Tetragonal Fe2PCl from first principles

Fe2PCl was built from Co2PCl (C2; itself made from CuO by substitution) by replacing Co by Fe.

The geometry is from PBE (VASP, 450 eV cutoff) under symmetry constraints. Values from the machine-learned potential PET-OMat-S follow a separate relaxation.

Computing times, on virtual CPUs of a shared server
Method | k-points | One run
PBE (VASP) | 13×13×6 | 2.5 min on 2 CPUs
PET-OMat-S | n/a | under 1 s on 1 CPU
One run is the wall time to compute the 4-atom cell from scratch, at fixed geometry with those k-points, plus any analysis of its bands, orbitals and charges, which differs between methods.

A machine-learned potential finds that this structure, once disturbed, distorts and gains at least 395 meV per atom. The density of states is a broadened average over interpolated bands, and can be 20% or more from the value at the Fermi level itself. The formation energy's elemental references include orthorhombic P. The Fermi velocity is from interpolated bands, which at times puts it 10 to 20% too low. Bulk Fe2PCl was computed with parallel spins. At its relaxed geometry under PBE, the lower of two antiparallel starts ends about 25 meV per magnetic atom higher, and no other order was tried.

The crystal is tetragonal (P-4m2). Its primitive cell in JSON:
{"lattice_angstrom": [[2.0589, -2.0592, 0.037], [2.0589, 2.0592, 0.037], [-0.1284, 0.0, 7.1343]], "species": ["P", "Cl", "Fe", "Fe"], "fractional": [[0.5, 0.5, 0.0], [0.5, 0.5, 0.5], [0.5, 0.0, 0.2369], [0.0, 0.5, 0.7631]]}

At 0 K, PET-OMat-S finds almost no stiffness against one strain. In PBE it is unstable against its elements.

Property | PBE | PET-OMat-S
Formation energy (eV/atom) | 0.097 | 0.060
Spin moment per atom (μB) | 1.02 | n/a
Volume per atom (Å³) | 15.13 | 15.17
Density of states at E_F (states/eV per atom) | 0.82 | n/a
Mean Fermi velocity (10⁵ m/s) | 1.7 | n/a

It has no band gap in PBE, and the states at the Fermi level are mainly Fe d.